Relaxed structures: TiNb2Mo4Al

One point defect at a time was put into TiNb2Mo4Al: Al-on-Nb antisite; Al-on-Mo antisite (14-fold site). The perfect cell has 32 atoms. Its lattice was held, and the atoms relaxed.

A neutral Al-on-Nb antisite in TiNb2Mo4Al (R-3m), 32-atom cell, relaxed in r2SCAN:
{"group": "R3m", "cell": {"a": 9.009, "c": 21.956}, "sites": [["Al", "3a", 0, 0, 0.0025], ["Al", "3a", 0, 0, 0.7598], ["Al", "9b", 0.0094, 0.5047, 0.9977], ["Mo", "3a", 0, 0, 0.1254], ["Mo", "3a", 0, 0, 0.3762], ["Mo", "3a", 0, 0, 0.6337], ["Mo", "3a", 0, 0, 0.8794], ["Mo", "9b", 0.0041, 0.502, 0.6211], ["Mo", "9b", 0.0051, 0.5026, 0.1238], ["Mo", "9b", 0.0113, 0.5057, 0.3768], ["Mo", "9b", 0.1691, 0.3381, 0.2066], ["Nb", "3a", 0, 0, 0.2508], ["Nb", "9b", 0.0018, 0.5009, 0.7462], ["Nb", "9b", 0.0023, 0.5011, 0.2531], ["Ti", "3a", 0, 0, 0.5], ["Ti", "9b", 0.0051, 0.5026, 0.4988]]}

A neutral Al-on-Nb antisite in TiNb2Mo4Al (R-3m), 32-atom cell, relaxed in PBEsol:
{"group": "R3m", "cell": {"a": 8.943, "c": 21.796}, "sites": [["Al", "3a", 0, 0, 0.0024], ["Al", "3a", 0, 0, 0.7585], ["Al", "9b", 0.0079, 0.5039, 0.998], ["Mo", "3a", 0, 0, 0.1257], ["Mo", "3a", 0, 0, 0.3763], ["Mo", "3a", 0, 0, 0.6322], ["Mo", "3a", 0, 0, 0.8791], ["Mo", "9b", 0.0036, 0.5018, 0.621], ["Mo", "9b", 0.0055, 0.5027, 0.1243], ["Mo", "9b", 0.0099, 0.505, 0.377], ["Mo", "9b", 0.1688, 0.3375, 0.2064], ["Nb", "3a", 0, 0, 0.251], ["Nb", "9b", 0.0018, 0.5009, 0.7463], ["Nb", "9b", 0.0023, 0.5012, 0.253], ["Ti", "3a", 0, 0, 0.5001], ["Ti", "9b", 0.0049, 0.5024, 0.4989]]}

A neutral Al-on-Mo antisite (14-fold site) in TiNb2Mo4Al (R-3m), 32-atom cell, relaxed in r2SCAN:
{"group": "R3m", "cell": {"a": 9.009, "c": 21.956}, "sites": [["Al", "3a", 0, 0, 0.8747], ["Al", "3a", 0, 0, 0], ["Al", "9b", 0.0013, 0.5006, 0.0001], ["Mo", "3a", 0, 0, 0.1241], ["Mo", "3a", 0, 0, 0.3774], ["Mo", "3a", 0, 0, 0.6228], ["Mo", "9b", 0.0019, 0.5009, 0.8745], ["Mo", "9b", 0.002, 0.501, 0.1252], ["Mo", "9b", 0.1667, 0.3334, 0.9551], ["Mo", "9b", 0.1672, 0.3345, 0.7108], ["Nb", "3a", 0, 0, 0.2532], ["Nb", "3a", 0, 0, 0.7453], ["Nb", "9b", 0.0047, 0.5024, 0.2537], ["Nb", "9b", 0.1667, 0.3335, 0.0809], ["Ti", "3a", 0, 0, 0.5011], ["Ti", "9b", 0.1675, 0.3351, 0.8335]]}

A neutral Al-on-Mo antisite (14-fold site) in TiNb2Mo4Al (R-3m), 32-atom cell, relaxed in PBEsol:
{"group": "R3m", "cell": {"a": 8.943, "c": 21.796}, "sites": [["Al", "3a", 0, 0, 0.0002], ["Al", "3a", 0, 0, 0.8743], ["Al", "9b", 0.0011, 0.5006, 0.0001], ["Mo", "3a", 0, 0, 0.1244], ["Mo", "3a", 0, 0, 0.3775], ["Mo", "3a", 0, 0, 0.6226], ["Mo", "9b", 0.0013, 0.5006, 0.8743], ["Mo", "9b", 0.0017, 0.5009, 0.1255], ["Mo", "9b", 0.1667, 0.3334, 0.9549], ["Mo", "9b", 0.1671, 0.3342, 0.711], ["Nb", "3a", 0, 0, 0.253], ["Nb", "3a", 0, 0, 0.7454], ["Nb", "9b", 0.0046, 0.5023, 0.2536], ["Nb", "9b", 0.1668, 0.3336, 0.081], ["Ti", "3a", 0, 0, 0.501], ["Ti", "9b", 0.1676, 0.3352, 0.8335]]}
